Relaxed structures: W3MoSe6Te2

Shear strain was applied to W3MoSe6Te2 between [010] and [001]. The strain is the decrease of the right angle between them, in hundredths of a radian. Indices refer to the conventional cell of the ordered crystal (Pmm2). Only the atoms relaxed in the strained cells.

W3MoSe6Te2 (Pmm2), +1.8% shear strain between [010] and [001], relaxed in PBE+D3(BJ) (GPAW):
{"group": "Pm", "cell": {"a": 5.756, "b": 3.331, "c": 13.08, "beta": 91.03}, "sites": [["Mo", "1a", 0.3258, 0, 0.4999], ["Se", "1a", 0.3259, 0, 0.8721], ["Se", "1a", 0.3351, 0, 0.1276], ["Se", "1b", 0.1655, 0.5, 0.3707], ["Se", "1b", 0.1757, 0.5, 0.6291], ["Se", "1b", 0.8272, 0.5, 0.873], ["Se", "1b", 0.8373, 0.5, 0.1274], ["Te", "1a", 0.6611, 0, 0.3583], ["Te", "1a", 0.6712, 0, 0.6418], ["W", "1a", 0.6641, 0, 0.0002], ["W", "1b", 0.1656, 0.5, 0.9999], ["W", "1b", 0.8455, 0.5, 0.5001]]}

W3MoSe6Te2 (Pmm2), +3.6% shear strain between [010] and [001], relaxed in PBE+D3(BJ) (GPAW):
{"group": "Pm", "cell": {"a": 5.756, "b": 3.331, "c": 13.082, "beta": 92.06}, "sites": [["Mo", "1a", 0.3291, 0, 0.4995], ["Se", "1a", 0.3179, 0, 0.8721], ["Se", "1a", 0.3364, 0, 0.1277], ["Se", "1b", 0.1637, 0.5, 0.3704], ["Se", "1b", 0.1842, 0.5, 0.6288], ["Se", "1b", 0.8187, 0.5, 0.8735], ["Se", "1b", 0.8391, 0.5, 0.1278], ["Te", "1a", 0.6592, 0, 0.3581], ["Te", "1a", 0.6797, 0, 0.6415], ["W", "1a", 0.6608, 0, 0.0006], ["W", "1b", 0.1623, 0.5, 0], ["W", "1b", 0.8489, 0.5, 0.5]]}

W3MoSe6Te2 (Pmm2), +5.4% shear strain between [010] and [001], relaxed in PBE+D3(BJ) (GPAW):
{"group": "Pm", "cell": {"a": 5.757, "b": 3.331, "c": 13.085, "beta": 93.09}, "sites": [["Mo", "1a", 0.3361, 0, 0.4988], ["Se", "1a", 0.306, 0, 0.8725], ["Se", "1a", 0.334, 0, 0.1282], ["Se", "1b", 0.1656, 0.5, 0.3697], ["Se", "1b", 0.1967, 0.5, 0.6282], ["Se", "1b", 0.8062, 0.5, 0.8743], ["Se", "1b", 0.8372, 0.5, 0.1286], ["Te", "1a", 0.6609, 0, 0.3575], ["Te", "1a", 0.6922, 0, 0.6409], ["W", "1a", 0.6536, 0, 0.0013], ["W", "1b", 0.1552, 0.5, 0.0004], ["W", "1b", 0.8561, 0.5, 0.4994]]}
